Ti2TaCu6 (P6/mmm)

The starting structure is a calculated one from the Alexandria database (agm005792299).

Method
r2SCAN: meta-GGA DFT (our DFT code), gave the structure
PBEsol: plane-wave DFT (our DFT code), relaxed for itself
PET-MAD-S 1.6: machine-learned potential, relaxed for itself

Computing times, on virtual CPUs of a shared AMD EPYC server
Method | k-points | One run
r2SCAN (our DFT code) | 5×5×12 | 40 s on 1 CPU
PBEsol (our DFT code) | 5×5×12 | 35 s on 1 CPU
mBEEF (VASP) | 5×5×12 | not given
MS2 (GPAW) | 5×5×12 | not given
HSE06 (our DFT code) | 5×5×11 | 42 s on 6 CPUs
PET-MAD-S 1.6 | n/a | under 1 s on 1 CPU
One run is the wall time to compute the 9-atom cell from scratch, at fixed geometry with those k-points, plus any analysis of its bands, orbitals and charges, which differs between methods.

The resistivity is only the part that phonons cause in a perfect, ordered crystal, by the Boltzmann equation with harmonic phonons and no thermal expansion. In tests, half of 74 compounds measured 1.1 to 2 times r2SCAN's value, or 1.2 to 2.1 times PBEsol's, in part from their defects. A quarter measured more, carbides often several times as much, and a few about a third less than was computed. Spin-orbit coupling is left out, and can matter with Ta: in tests with Ta, W, Re, Ir and Pt, leaving it out put the resistivity 4 to 36% low. The mean over directions is the inverse of the mean conductivity, and is near a polycrystal's value. The density of states is a broadened average over interpolated bands, and can be 20% or more from the value at the Fermi level itself.

Structure
{"space_group": "P6/mmm (No. 191)", "abc_angstrom": [7.316, 7.316, 2.556], "angles": [90, 90, 120], "sites": [["Ti", "2c", 0.3333, 0.6667, 0], ["Cu", "6k", 0, 0.3348, 0.5], ["Ta", "1a", 0, 0, 0]]}

Properties
Property | r2SCAN | PBEsol | PET-MAD-S 1.6
Formation energy (eV/atom) | −0.075 | −0.095 | −0.052
Volume per atom (Å³) | 13.16 | 12.96 | 13.28
Resistivity from phonons at 300 K (mean over directions), in μΩ cm | 19.0 | 17.9 | n/a
Bulk modulus (GPa) | n/a | 169 | 138
Density of states at E_F (states/eV per atom) | 0.46 | 0.49 | n/a

It has no band gap in r2SCAN. It has none in HSE06 either.

Stability
At 0 K, r2SCAN finds no imaginary vibration in a supercell of 180 atoms.